Relaxed structures: TaMoN2

In TaMoN2, one Mo atom in 8 (site 1 of 2) was replaced by V or Sn. All runs used one cell of 32 atoms, in which the atoms and the lattice relaxed.

V substituting for Mo (site 1 of 2) in TaMoN2 (P-3m1), 1 in 8, relaxed in PBE:
{"group": "C2/m", "cell": {"a": 10.009, "b": 5.787, "c": 11.512, "beta": 90.07}, "sites": [["Mo", "2a", 0, 0, 0], ["Mo", "4e", 0.25, 0.25, 0], ["Mo", "4f", 0.25, 0.25, 0.5], ["Mo", "4i", 0.0003, 0.5, 0.7495], ["N", "4i", 0.1656, 0, 0.3772], ["N", "4i", 0.1665, 0, 0.8743], ["N", "4i", 0.167, 0.5, 0.8752], ["N", "4i", 0.1677, 0.5, 0.3757], ["N", "8j", 0.0818, 0.2458, 0.6215], ["N", "8j", 0.0837, 0.2495, 0.1254], ["Ta", "2b", 0, 0.5, 0], ["Ta", "2d", 0, 0.5, 0.5], ["Ta", "4i", 0.0002, 0, 0.2525], ["Ta", "8j", 0.2496, 0.2506, 0.7493], ["V", "2c", 0, 0, 0.5]]}

Sn substituting for Mo (site 1 of 2) in TaMoN2 (P-3m1), 1 in 8, relaxed in PBE:
{"group": "C2/m", "cell": {"a": 10.058, "b": 5.845, "c": 11.687, "beta": 90.16}, "sites": [["Mo", "2a", 0, 0, 0], ["Mo", "4e", 0.25, 0.25, 0], ["Mo", "4f", 0.25, 0.25, 0.5], ["Mo", "4i", 0.0072, 0.5, 0.2474], ["N", "4i", 0.1662, 0.5, 0.8748], ["N", "4i", 0.1665, 0, 0.8775], ["N", "4i", 0.1684, 0.5, 0.376], ["N", "4i", 0.1745, 0, 0.3615], ["N", "8j", 0.0831, 0.2478, 0.1214], ["N", "8j", 0.0847, 0.2616, 0.6379], ["Sn", "2c", 0, 0, 0.5], ["Ta", "2b", 0, 0.5, 0], ["Ta", "2d", 0, 0.5, 0.5], ["Ta", "4i", 0.0001, 0, 0.7556], ["Ta", "8j", 0.2477, 0.2555, 0.2476]]}
